Relaxed structures: MgZnNBr

In MgZnNBr, every Mg atom was replaced by Ni or Cd. Each began in the structure of MgZnNBr, and the atoms and the lattice relaxed within its symmetry.

MgZnNBr (R3m), unstable to distortion according to a learned potential, relaxed in PBE+D3(BJ) (VASP):
{"group": "R3m", "cell": {"a": 3.353, "c": 18.301}, "sites": [["Br", "3a", 0, 0, 0.244], ["Mg", "3a", 0, 0, 0.4733], ["N", "3a", 0, 0, 0.7473], ["Zn", "3a", 0, 0, 0.0354]]}

CdZnNBr (R3m), held on the lattice of MgZnNBr, relaxed in PBE+D3(BJ) (VASP):
{"group": "R3m", "cell": {"a": 3.353, "c": 18.3}, "sites": [["Br", "3a", 0, 0, 0.7455], ["Cd", "3a", 0, 0, 0.5224], ["N", "3a", 0, 0, 0.2625], ["Zn", "3a", 0, 0, 0.9696]]}
